Computed properties of Ni5Ag3 (Fmmm)

Ni5Ag3 was modelled from Pd5Ag3 (Fmmm) by replacing Pd by Ni.

Method
The geometry is from PBEsol (VASP, 450 eV cutoff) under symmetry constraints. Single-point runs followed with r2SCAN (VASP). Values from the machine-learned potential MACE-MPA-0 follow a separate relaxation.

Computing times, on virtual CPUs of a shared Intel Xeon server
Method | k-points | One run
PBEsol (VASP) | 8×8×8 | not given
r2SCAN (VASP) | 8×8×8 | not given
MACE-MPA-0 | n/a | under 1 s on 1 CPU
PBEsol+DMFT (w2dynamics) | 8×8×8 | 13 min on 8 CPUs
One run is the wall time to compute the 8-atom cell from scratch, at fixed geometry with those k-points, plus any analysis of its bands, orbitals and charges, which differs between methods. DMFT's k-points and times are for primitive cells, which can have fewer atoms, and one run covers its bands and all the iterations of its loop.

The density of states is a broadened average over interpolated bands, and can be 20% or more from the value at the Fermi level itself. The spins were started parallel, and another order may lie lower.

Properties
Formation energy (eV/atom): PBEsol gives 0.256, MACE-MPA-0 gives 0.272
Spin moment per atom (μB): PBEsol gives 0.27, r2SCAN gives 0.35
Volume per atom (Å³): PBEsol gives 12.71, MACE-MPA-0 gives 13.54
Bulk modulus (GPa): MACE-MPA-0 gives 131
Density of states within 0.4 eV of E_F (states/eV per atom): PBEsol gives 1.47, r2SCAN gives 0.96

It has no band gap in PBEsol, and the states at the Fermi level are mainly Ni d. Dynamical mean-field theory (PBEsol+DMFT in w2dynamics; U = 8.5 eV and J = 0.93 eV on Ni d) describes the paramagnet at 600 K. Such results depend on U and J. The paramagnet is a Fermi liquid. It has a mass enhancement of 2.9 and no large unscreened d moment.

Stability
At 0 K, MACE-MPA-0 finds no imaginary vibration in a supercell of 64 atoms. In PBEsol it is unstable against its elements.

Structure
data_Ni5Ag3
_symmetry_space_group_name_H-M 'Fmmm'
_symmetry_Int_Tables_number 69
_cell_length_a 5.265
_cell_length_b 7.297
_cell_length_c 10.583
_cell_angle_alpha 90
_cell_angle_beta 90
_cell_angle_gamma 90
loop_
_atom_site_label
_atom_site_fract_x
_atom_site_fract_y
_atom_site_fract_z
Ni1 0 0 0
Ni2 0.25 0.25 0.1174
Ag1 0 0 0.5
Ag2 0 0 0.2442